Trigonal ZrP2O6F2 from first principles

The starting structure is a calculated one from the Open Quantum Materials Database.

Method
The geometry is from HSE06+D3 (VASP, 520 eV cutoff) under symmetry constraints. Values from r2SCAN+D3(BJ) (our DFT code) and the machine-learned potential SevenNet-l3i5+D3(BJ) follow a separate relaxation.

Computing times, on virtual CPUs of a shared AMD EPYC server
Method | k-points | One run
HSE06+D3 (VASP) | 3×3×3 | not given
r2SCAN+D3(BJ) (our DFT code) | 5×5×4 | 21 s on 1 CPU
r2SCAN-L (VASP) | 5×5×4 | not given
r2SCAN+D3(BJ)-ATM (our DFT code) | 5×5×4 | 9.4 s on 1 CPU
SevenNet-l3i5+D3(BJ) | n/a | under 1 s on 1 CPU
One run is the wall time to compute the 11-atom cell from scratch, at fixed geometry with those k-points, plus any analysis of its bands, orbitals and charges, which differs between methods. Semilocal runs correct the energies, forces and stresses of HSE06+D3 (VASP) for a coarse k-mesh, and a single run's time leaves them out.

The formation energy's elemental references include orthorhombic P. HSE06+D3 (VASP): In tests on layered crystals, this functional mostly had a layer's own lattice within 1%, but put the layers 2 to 3% too far apart. The HSE06+D3 k-mesh is coarse, which can put its gap about 0.05 eV off.

Properties
Property | Method and value
Band gap (eV) | HSE06+D3 gives 6.09, r2SCAN+D3(BJ) gives 4.82
Formation energy (eV/atom) | r2SCAN+D3(BJ) gives −2.968, SevenNet-l3i5+D3(BJ) gives −2.736
Volume per atom (Å³) | HSE06+D3 gives 14.02, r2SCAN+D3(BJ) gives 13.63, SevenNet-l3i5+D3(BJ) gives 14.31
Bulk modulus (GPa) | SevenNet-l3i5+D3(BJ) gives 35
Shear modulus (GPa) | SevenNet-l3i5+D3(BJ) gives 27
Highest TO phonon at Γ (cm⁻¹) | SevenNet-l3i5+D3(BJ) gives 1112

In HSE06+D3 the gap is direct; the valence edge is mainly O p; the conduction edge is mainly Zr d.

Stability
At 0 K, rVV10 in our DFT code finds no imaginary vibration at the zone centre, though local-orbital vdW-DF2 in the program SIESTA finds a vibration that is very soft or unstable.

Structure
{"space_group": "P-3m1 (No. 164)", "abc_angstrom": [5.443, 5.443, 6.01], "angles": [90, 90, 120], "sites": [["O", "6i", 0.3598, 0.1799, 0.1954], ["F", "2d", 0.3333, 0.6667, 0.4805], ["P", "2d", 0.6667, 0.3333, 0.2626], ["Zr", "1a", 0, 0, 0]]}

Zr has 6 O at 2.06 Å; P has 1 F at 1.54 and 3 O at 1.50 Å.